Relaxed structures: BiPO5

In BiPO5, one Bi atom in 6 was replaced by Si or Ge. All runs used one cell of 42 atoms, in which the atoms and the lattice relaxed.

Ge substituting for Bi in BiPO5 (Cc), 1 in 6, spin-polarized, relaxed in PBE:
42
Lattice="-6.9892 -0.0034 -3.1659 1.3301 0.0239 -9.1739 -0.6791 -8.9549 4.6084" pbc="T T T"
Bi -4.7 -1.374 -10.187
O -1.615 -0.314 -10.162
P -0.299 -3.516 -7.593
O -5.462 -4.906 -7.429
O -4.567 -2.489 -7.314
O -5.79 -8.715 -7.17
O -1.702 -3.168 -7.189
O -0.942 -0.248 -6.789
P -5.448 -3.499 -6.592
O 0.576 -4.007 -6.322
Bi -2.838 -1.387 -5.98
O 0.269 -0.277 -6.009
O -6.064 -0.214 -5.793
P 0.616 -5.403 -5.499
O -4.484 -4.028 -5.384
O -3.642 -6.471 -5.317
O -0.761 -5.799 -5.066
O -4.857 -0.288 -5.02
O 0 -8.768 -4.791
P -4.461 -5.424 -4.585
O -5.855 -5.794 -4.161
Bi -1.963 -7.684 -3.954
O -5.093 -8.736 -3.776
O -2.688 -2.542 -3.415
O -3.555 -4.982 -3.332
Bi -6.97 -7.602 -3.065
O 0.183 -3.115 -2.965
O -3.913 -8.671 -2.945
P -3.454 -3.522 -2.585
O -4.825 -3.174 -2.067
Ge -0.866 -0.92 -1.969
O -4.139 -0.248 -1.778
O -2.511 -4.013 -1.36
O -1.687 -6.451 -1.221
P -2.531 -5.394 -0.528
O -6.848 -6.446 -0.222
O -3.918 -5.766 -0.099
O -3.19 -8.704 0.404
O -1.627 -4.924 0.738
O -0.769 -2.5 0.908
Bi -5.11 -7.598 1.113
O -2.024 -8.529 1.213
